Relaxed structures: Sr2CuPAs

In Sr2CuPAs, a fraction x of the Cu atoms was replaced by Cd. Every composition used one cell of 10 atoms with 2 of these sites, and the atoms and the lattice relaxed.

Sr2CuPAs (Cmc21), relaxed in r2SCAN (VASP):
{"group": "Cmc2_1", "cell": {"a": 4.048, "b": 16.967, "c": 7.687}, "sites": [["As", "4a", 0, 0.4088, 0.1988], ["Cu", "4a", 0, 0.3767, 0.8981], ["P", "4a", 0, 0.1478, 0.2724], ["Sr", "4a", 0, 0.0229, 0.9868], ["Sr", "4a", 0, 0.2331, 0.625]]}

Sr2CuPAs (Cmc21), relaxed in PBEsol (VASP):
{"group": "Cmc2_1", "cell": {"a": 4.0, "b": 16.715, "c": 7.617}, "sites": [["As", "4a", 0, 0.4047, 0.2051], ["Cu", "4a", 0, 0.3773, 0.9009], ["P", "4a", 0, 0.146, 0.2721], ["Sr", "4a", 0, 0.0217, 0.989], ["Sr", "4a", 0, 0.2386, 0.6139]]}

Sr4CdCuP2As2 (Cm), relaxed in PBEsol (VASP):
{"group": "Cm", "cell": {"a": 16.522, "b": 4.199, "c": 7.611, "beta": 94.63}, "sites": [["As", "2a", 0.0775, 0.5, 0.7022], ["As", "2a", 0.4332, 0, 0.1989], ["Cd", "2a", 0.0968, 0.5, 0.3466], ["Cu", "2a", 0.3837, 0, 0.8854], ["P", "2a", 0.1724, 0, 0.2558], ["P", "2a", 0.3446, 0.5, 0.7842], ["Sr", "2a", 0.0295, 0, 0.9848], ["Sr", "2a", 0.2146, 0, 0.6515], ["Sr", "2a", 0.2848, 0.5, 0.1423], ["Sr", "2a", 0.4629, 0.5, 0.5103]]}

Sr2CdPAs (Cmc21), relaxed in PBEsol (VASP):
{"group": "Cmc2_1", "cell": {"a": 4.352, "b": 16.431, "c": 7.599}, "sites": [["As", "4a", 0, 0.4353, 0.211], ["Cd", "4a", 0, 0.4032, 0.8487], ["P", "4a", 0, 0.1744, 0.262], ["Sr", "4a", 0, 0.0378, 0.0068], ["Sr", "4a", 0, 0.2074, 0.6525]]}
